Computed properties of Pd4Cu3Ga (Cmmm)

Pd4Cu3Ga was derived from Pd4Cu3Ge (I4/mmm) by replacing Ge by Ga, then rearranging the Cu and Ga atoms into a pattern of space group Cmmm.

How was it computed?
PBEsol: plane-wave DFT (VASP), gave the structure
PET-MAD-S 1.6: machine-learned potential, relaxed for itself

Computing times, on virtual CPUs of a shared Intel Xeon server
Method | k-points | One run
PBEsol (VASP) | 6×6×6 | 2.7 min on 8 CPUs
r2SCAN (VASP) | 6×6×6 | 5.4 min on 16 CPUs
rMS-RPBEl (VASP) | 6×6×6 | 6.7 min on 16 CPUs
PET-MAD-S 1.6 | n/a | under 1 s on 1 CPU
One run is the wall time to compute the 16-atom cell from scratch, at fixed geometry with those k-points, plus any analysis of its bands, orbitals and charges, which differs between methods.

The density of states is a broadened average over interpolated bands, and can be 20% or more from the value at the Fermi level itself. The k-mesh alone can make changes of about 3% in the density of states, so its trend here is hardly resolved.

Where are the atoms?
Orthorhombic, Cmmm (No. 65), with a = 5.959 Å, b = 11.954 Å, c = 5.933 Å
Cu 4i (0, 0.3775, 0), 4j (0, 0.1252, 1/2), 4j (0, 0.3771, 1/2)
Ga 4i (0, 0.1295, 0)
Pd 8o (0.245, 0, 0.247), 8m (1/4, 1/4, 0.250)

What does the calculation predict?
Property | PBEsol | PET-MAD-S 1.6
Formation energy (eV/atom) | −0.341 | −0.327
Volume per atom (Å³) | 13.21 | 13.45
Bulk modulus (GPa) | n/a | 138
Density of states within 0.4 eV of E_F (states/eV per atom) | 0.27 | n/a

It has no band gap in PBEsol, and the states at the Fermi level are mainly Pd d and Cu d.

What is known of its stability?
At 0 K, PET-MAD-S 1.6 finds no imaginary vibration at the zone centre. In PBEsol another ordering, of space group Fmmm, lies 6 meV/atom lower.